Hf5Zn (Cmmm)

The starting structure is a calculated one from the Alexandria database (agm001193442).

How was it computed?
We optimised the atoms and lattice with plane-wave r2SCAN in our DFT code, keeping the symmetry. We then ran the hybrid HSE06 (our DFT code) on the result. For comparison we relaxed it with PBEsol (our DFT code) and the machine-learned potential PET-OMat-S.

Computing times, on virtual CPUs of a shared AMD EPYC server
Method | k-points | One run
r2SCAN (our DFT code) | 10×10×9 | 2.2 min on 1 CPU
r2SCAN (VASP) | 10×10×9 | not given
PBEsol (our DFT code) | 10×10×9 | 82 s on 1 CPU
r2SCAN+SOC (our DFT code) | 10×10×9 | 2.4 min on 6 CPUs
HSE06 (our DFT code) | 10×10×9 | 88 s on 16 CPUs
HISS (our DFT code) | 10×10×9 | 59 s on 16 CPUs
PET-OMat-S | n/a | under 1 s on 1 CPU
One run is the wall time to compute the 6-atom cell from scratch, at fixed geometry with those k-points, plus any analysis of its bands, orbitals and charges, which differs between methods.

HSE06 tends to make a metal's bands too wide and its moments too large, so a GGA is often nearer to measurement. The density of states is a broadened average over interpolated bands, and can be 20% or more from the value at the Fermi level itself.

Where are the atoms?
The crystal is orthorhombic, Cmmm (No. 65), with a = 4.390 Å, b = 13.004 Å, c = 4.361 Å. Its sites are Zn 2c (0, 1/2, 1/2); Hf 2a (0, 0, 0), 4i (0, 0.3357, 0), 4j (0, 0.1647, 1/2).

What is known of its stability?
At 0 K, PBEsol finds no imaginary vibration at the zone centre.

What does the calculation predict?
Formation energy (eV/atom): r2SCAN gives −0.006, PBEsol gives −0.028, PET-OMat-S gives −0.020
Volume per atom (Å³): r2SCAN gives 20.75, PBEsol gives 20.08, PET-OMat-S gives 20.96
Bulk modulus (GPa): PBEsol gives 109, PET-OMat-S gives 94
Density of states at E_F (states/eV per atom): r2SCAN gives 0.87, HSE06 gives 0.68, PBEsol gives 0.94
Shear modulus (GPa): PBEsol gives 45, PET-OMat-S gives 43
Debye temperature from elasticity (K): PBEsol gives 226, PET-OMat-S gives 221
Highest phonon at Γ (cm⁻¹): PBEsol gives 148, PET-OMat-S gives 145

It has no band gap in r2SCAN, and the states at the Fermi level are mainly Hf d. It has none in HSE06 or HISS either.